Relaxed structures: RhLi7

Shear strain was applied to RhLi7 between [001] and [110]. The strain is the decrease of the right angle between them, in hundredths of a radian. Only the atoms relaxed in the strained cells.

RhLi7 (Fm-3m), relaxed in r2SCAN (VASP):
{"group": "Fm-3m", "cell": {"a": 7.924}, "sites": [["Li", "4b", 0, 0, 0.5], ["Li", "24d", 0, 0.25, 0.25], ["Rh", "4a", 0, 0, 0]]}

RhLi7 (Fm-3m), relaxed in LDA (GPAW):
{"group": "Fm-3m", "cell": {"a": 7.754}, "sites": [["Li", "4b", 0, 0, 0.5], ["Li", "24d", 0, 0.25, 0.25], ["Rh", "4a", 0, 0, 0]]}

RhLi7 (Fm-3m), relaxed in rSCAN (GPAW):
{"group": "Fm-3m", "cell": {"a": 7.964}, "sites": [["Li", "4b", 0, 0, 0.5], ["Li", "24d", 0, 0.25, 0.25], ["Rh", "4a", 0, 0, 0]]}

RhLi7 (Fm-3m), relaxed in SCAN+rVV10 (VASP):
{"group": "Fm-3m", "cell": {"a": 7.853}, "sites": [["Li", "4b", 0, 0, 0.5], ["Li", "24d", 0, 0.25, 0.25], ["Rh", "4a", 0, 0, 0]]}

RhLi7 (Fm-3m), relaxed in HSE06 (VASP):
{"group": "Fm-3m", "cell": {"a": 7.902}, "sites": [["Li", "4b", 0, 0, 0.5], ["Li", "24d", 0, 0.25, 0.25], ["Rh", "4a", 0, 0, 0]]}

RhLi7 (Fm-3m), relaxed in optB88-vdW (SIESTA):
{"group": "Fm-3m", "cell": {"a": 7.898}, "sites": [["Li", "4b", 0, 0, 0.5], ["Li", "24d", 0, 0.25, 0.25], ["Rh", "4a", 0, 0, 0]]}

RhLi7 (Fm-3m), +1.12% shear strain between [001] and [110], relaxed in r2SCAN (VASP):
{"group": "C2/m", "cell": {"a": 9.656, "b": 5.604, "c": 5.604, "beta": 124.84}, "sites": [["Li", "2b", 0, 0.5, 0], ["Li", "2c", 0, 0, 0.5], ["Li", "2d", 0, 0.5, 0.5], ["Li", "4e", 0.25, 0.25, 0], ["Li", "4f", 0.25, 0.25, 0.5], ["Rh", "2a", 0, 0, 0]]}

RhLi7 (Fm-3m), +1.12% shear strain between [001] and [110], relaxed in PBEsol (VASP):
{"group": "C2/m", "cell": {"a": 9.572, "b": 5.556, "c": 5.556, "beta": 124.84}, "sites": [["Li", "2b", 0, 0.5, 0], ["Li", "2c", 0, 0, 0.5], ["Li", "2d", 0, 0.5, 0.5], ["Li", "4e", 0.25, 0.25, 0], ["Li", "4f", 0.25, 0.25, 0.5], ["Rh", "2a", 0, 0, 0]]}

RhLi7 (Fm-3m), +1.12% shear strain between [001] and [110], relaxed in LDA (GPAW):
{"group": "C2/m", "cell": {"a": 9.443, "b": 5.481, "c": 5.481, "beta": 124.84}, "sites": [["Li", "2b", 0, 0.5, 0], ["Li", "2c", 0, 0, 0.5], ["Li", "2d", 0, 0.5, 0.5], ["Li", "4e", 0.25, 0.25, 0], ["Li", "4f", 0.25, 0.25, 0.5], ["Rh", "2a", 0, 0, 0]]}

RhLi7 (Fm-3m), +1.12% shear strain between [001] and [110], relaxed in SCAN+rVV10 (VASP):
{"group": "C2/m", "cell": {"a": 9.567, "b": 5.553, "c": 5.553, "beta": 124.84}, "sites": [["Li", "2b", 0, 0.5, 0], ["Li", "2c", 0, 0, 0.5], ["Li", "2d", 0, 0.5, 0.5], ["Li", "4e", 0.25, 0.25, 0], ["Li", "4f", 0.25, 0.25, 0.5], ["Rh", "2a", 0, 0, 0]]}

RhLi7 (Fm-3m), +1.12% shear strain between [001] and [110], relaxed in HSE06 (VASP):
{"group": "C2/m", "cell": {"a": 9.624, "b": 5.586, "c": 5.586, "beta": 124.84}, "sites": [["Li", "2b", 0, 0.5, 0], ["Li", "2c", 0, 0, 0.5], ["Li", "2d", 0, 0.5, 0.5], ["Li", "4e", 0.25, 0.25, 0], ["Li", "4f", 0.25, 0.25, 0.5], ["Rh", "2a", 0, 0, 0]]}

RhLi7 (Fm-3m), +1.12% shear strain between [001] and [110], relaxed in optB88-vdW (SIESTA):
{"group": "C2/m", "cell": {"a": 9.622, "b": 5.585, "c": 5.585, "beta": 124.84}, "sites": [["Li", "2b", 0, 0.5, 0], ["Li", "2c", 0, 0, 0.5], ["Li", "2d", 0, 0.5, 0.5], ["Li", "4e", 0.25, 0.25, 0], ["Li", "4f", 0.25, 0.25, 0.5], ["Rh", "2a", 0, 0, 0]]}

RhLi7 (Fm-3m), +2.25% shear strain between [001] and [110], relaxed in r2SCAN (VASP):
{"group": "C2/m", "cell": {"a": 9.604, "b": 5.604, "c": 5.605, "beta": 124.4}, "sites": [["Li", "2b", 0, 0.5, 0], ["Li", "2c", 0, 0, 0.5], ["Li", "2d", 0, 0.5, 0.5], ["Li", "4e", 0.25, 0.25, 0], ["Li", "4f", 0.25, 0.25, 0.5], ["Rh", "2a", 0, 0, 0]]}

RhLi7 (Fm-3m), +2.25% shear strain between [001] and [110], relaxed in PBEsol (VASP):
{"group": "C2/m", "cell": {"a": 9.521, "b": 5.556, "c": 5.556, "beta": 124.4}, "sites": [["Li", "2b", 0, 0.5, 0], ["Li", "2c", 0, 0, 0.5], ["Li", "2d", 0, 0.5, 0.5], ["Li", "4e", 0.25, 0.25, 0], ["Li", "4f", 0.25, 0.25, 0.5], ["Rh", "2a", 0, 0, 0]]}

RhLi7 (Fm-3m), +2.25% shear strain between [001] and [110], relaxed in LDA (GPAW):
{"group": "C2/m", "cell": {"a": 9.393, "b": 5.481, "c": 5.481, "beta": 124.4}, "sites": [["Li", "2b", 0, 0.5, 0], ["Li", "2c", 0, 0, 0.5], ["Li", "2d", 0, 0.5, 0.5], ["Li", "4e", 0.25, 0.25, 0], ["Li", "4f", 0.25, 0.25, 0.5], ["Rh", "2a", 0, 0, 0]]}

RhLi7 (Fm-3m), +2.25% shear strain between [001] and [110], relaxed in SCAN+rVV10 (VASP):
{"group": "C2/m", "cell": {"a": 9.516, "b": 5.553, "c": 5.553, "beta": 124.4}, "sites": [["Li", "2b", 0, 0.5, 0], ["Li", "2c", 0, 0, 0.5], ["Li", "2d", 0, 0.5, 0.5], ["Li", "4e", 0.25, 0.25, 0], ["Li", "4f", 0.25, 0.25, 0.5], ["Rh", "2a", 0, 0, 0]]}

RhLi7 (Fm-3m), +2.25% shear strain between [001] and [110], relaxed in optB88-vdW (SIESTA):
{"group": "C2/m", "cell": {"a": 9.571, "b": 5.585, "c": 5.585, "beta": 124.4}, "sites": [["Li", "2b", 0, 0.5, 0], ["Li", "2c", 0, 0, 0.5], ["Li", "2d", 0, 0.5, 0.5], ["Li", "4e", 0.25, 0.25, 0], ["Li", "4f", 0.25, 0.25, 0.5], ["Rh", "2a", 0, 0, 0]]}

RhLi7 (Fm-3m), +3.38% shear strain between [001] and [110], relaxed in r2SCAN (VASP):
{"group": "C2/m", "cell": {"a": 9.553, "b": 5.604, "c": 5.605, "beta": 123.97}, "sites": [["Li", "2b", 0, 0.5, 0], ["Li", "2c", 0, 0, 0.5], ["Li", "2d", 0, 0.5, 0.5], ["Li", "4e", 0.25, 0.25, 0], ["Li", "4f", 0.25, 0.25, 0.5], ["Rh", "2a", 0, 0, 0]]}

RhLi7 (Fm-3m), +3.38% shear strain between [001] and [110], relaxed in PBEsol (VASP):
{"group": "C2/m", "cell": {"a": 9.47, "b": 5.556, "c": 5.557, "beta": 123.97}, "sites": [["Li", "2b", 0, 0.5, 0], ["Li", "2c", 0, 0, 0.5], ["Li", "2d", 0, 0.5, 0.5], ["Li", "4e", 0.25, 0.25, 0], ["Li", "4f", 0.25, 0.25, 0.5], ["Rh", "2a", 0, 0, 0]]}

RhLi7 (Fm-3m), +3.38% shear strain between [001] and [110], relaxed in LDA (GPAW):
{"group": "C2/m", "cell": {"a": 9.342, "b": 5.481, "c": 5.482, "beta": 123.97}, "sites": [["Li", "2b", 0, 0.5, 0], ["Li", "2c", 0, 0, 0.5], ["Li", "2d", 0, 0.5, 0.5], ["Li", "4e", 0.25, 0.25, 0], ["Li", "4f", 0.25, 0.25, 0.5], ["Rh", "2a", 0, 0, 0]]}

RhLi7 (Fm-3m), +3.38% shear strain between [001] and [110], relaxed in rSCAN (GPAW):
{"group": "C2/m", "cell": {"a": 9.596, "b": 5.63, "c": 5.631, "beta": 123.97}, "sites": [["Li", "2b", 0, 0.5, 0], ["Li", "2c", 0, 0, 0.5], ["Li", "2d", 0, 0.5, 0.5], ["Li", "4e", 0.25, 0.25, 0], ["Li", "4f", 0.25, 0.25, 0.5], ["Rh", "2a", 0, 0, 0]]}

RhLi7 (Fm-3m), +3.38% shear strain between [001] and [110], relaxed in SCAN+rVV10 (VASP):
{"group": "C2/m", "cell": {"a": 9.464, "b": 5.553, "c": 5.553, "beta": 123.97}, "sites": [["Li", "2b", 0, 0.5, 0], ["Li", "2c", 0, 0, 0.5], ["Li", "2d", 0, 0.5, 0.5], ["Li", "4e", 0.25, 0.25, 0], ["Li", "4f", 0.25, 0.25, 0.5], ["Rh", "2a", 0, 0, 0]]}

RhLi7 (Fm-3m), +3.38% shear strain between [001] and [110], relaxed in HSE06 (VASP):
{"group": "C2/m", "cell": {"a": 9.521, "b": 5.586, "c": 5.587, "beta": 123.97}, "sites": [["Li", "2b", 0, 0.5, 0], ["Li", "2c", 0, 0, 0.5], ["Li", "2d", 0, 0.5, 0.5], ["Li", "4e", 0.25, 0.25, 0], ["Li", "4f", 0.25, 0.25, 0.5], ["Rh", "2a", 0, 0, 0]]}

RhLi7 (Fm-3m), +3.38% shear strain between [001] and [110], relaxed in optB88-vdW (SIESTA):
{"group": "C2/m", "cell": {"a": 9.519, "b": 5.585, "c": 5.586, "beta": 123.97}, "sites": [["Li", "2b", 0, 0.5, 0], ["Li", "2c", 0, 0, 0.5], ["Li", "2d", 0, 0.5, 0.5], ["Li", "4e", 0.25, 0.25, 0], ["Li", "4f", 0.25, 0.25, 0.5], ["Rh", "2a", 0, 0, 0]]}
